Relaxed structures: Ti4AlC2Sn

Shear strain was applied to Ti4AlC2Sn between [11-20] and [0001]. The strain is the decrease of the right angle between them, in hundredths of a radian. Only the atoms relaxed in the strained cells.

Ti4AlC2Sn (P-6m2), relaxed in PBE (SIESTA):
{"group": "P-6m2", "cell": {"a": 3.128, "c": 13.812}, "sites": [["Al", "1e", "2/3", "1/3", 0], ["C", "2g", 0, 0, 0.2468], ["Sn", "1d", "1/3", "2/3", 0.5], ["Ti", "2h", "1/3", "2/3", 0.1644], ["Ti", "2i", "2/3", "1/3", 0.3281]]}

Ti4AlC2Sn (P-6m2), +2.25% shear strain between [11-20] and [0001], relaxed in PBEsol (VASP):
{"group": "C2", "cell": {"a": 3.09, "b": 5.352, "c": 13.634, "beta": 91.29}, "sites": [["Al", "2a", 0, 0.666, 0], ["C", "4c", 0.0003, 0, 0.2472], ["Sn", "2b", 0, 0.334, 0.5], ["Ti", "4c", 0.0045, 0.3333, 0.8354], ["Ti", "4c", 0.0054, 0.6667, 0.3291]]}

Ti4AlC2Sn (P-6m2), +2.25% shear strain between [11-20] and [0001], relaxed in PBE (SIESTA):
{"group": "C2", "cell": {"a": 3.128, "b": 5.417, "c": 13.813, "beta": 91.29}, "sites": [["Al", "2a", 0, 0.6659, 0], ["C", "4c", 0.001, 0, 0.2468], ["Sn", "2b", 0, 0.3342, 0.5], ["Ti", "4c", 0.0039, 0.3333, 0.8356], ["Ti", "4c", 0.0061, 0.6666, 0.3281]]}

Ti4AlC2Sn (P-6m2), +4.5% shear strain between [11-20] and [0001], relaxed in PBEsol (VASP):
{"group": "C2", "cell": {"a": 3.091, "b": 5.352, "c": 13.637, "beta": 92.58}, "sites": [["Al", "2a", 0, 0.6638, 0], ["C", "4c", 0.0008, 0, 0.2471], ["Sn", "2b", 0, 0.3364, 0.5], ["Ti", "4c", 0.0091, 0.3333, 0.8354], ["Ti", "4c", 0.011, 0.6666, 0.329]]}

Ti4AlC2Sn (P-6m2), +4.5% shear strain between [11-20] and [0001], relaxed in PBE (SIESTA):
{"group": "C2", "cell": {"a": 3.129, "b": 5.417, "c": 13.816, "beta": 92.58}, "sites": [["Al", "2a", 0, 0.6641, 0], ["C", "4c", 0.0022, 0.9999, 0.2467], ["Sn", "2b", 0, 0.3363, 0.5], ["Ti", "4c", 0.0077, 0.3333, 0.8357], ["Ti", "4c", 0.0125, 0.6665, 0.3279]]}

Ti4AlC2Sn (P-6m2), +6.75% shear strain between [11-20] and [0001], relaxed in PBEsol (VASP):
{"group": "C2", "cell": {"a": 3.092, "b": 5.352, "c": 13.641, "beta": 93.87}, "sites": [["Al", "2a", 0, 0.6603, 0], ["C", "4c", 0.0014, 0, 0.247], ["Sn", "2b", 0, 0.3401, 0.5], ["Ti", "4c", 0.0138, 0.3333, 0.8354], ["Ti", "4c", 0.0171, 0.6665, 0.3287]]}

Ti4AlC2Sn (P-6m2), +6.75% shear strain between [11-20] and [0001], relaxed in PBE (SIESTA):
{"group": "C2", "cell": {"a": 3.13, "b": 5.417, "c": 13.82, "beta": 93.87}, "sites": [["Al", "2a", 0, 0.661, 0], ["C", "4c", 0.0038, 0.9998, 0.2465], ["Sn", "2b", 0, 0.3401, 0.5], ["Ti", "4c", 0.0115, 0.3333, 0.8358], ["Ti", "4c", 0.0197, 0.6664, 0.3276]]}
